Relaxed structures: Gd2O3

The crystal structure of Gd2O3 was changed from C2/m to P-4m2 or P-3m1. The composition was held, and the atoms and the lattice relaxed within each structure's symmetry.

Gd2O3 (P-4m2), spin-polarized, relaxed in PBEsol (VASP):
{"group": "P-4m2", "cell": {"a": 3.787, "c": 5.55}, "sites": [["Gd", "2g", 0, 0.5, 0.2163], ["O", "1a", 0, 0, 0], ["O", "1b", 0.5, 0.5, 0], ["O", "1d", 0, 0, 0.5]]}
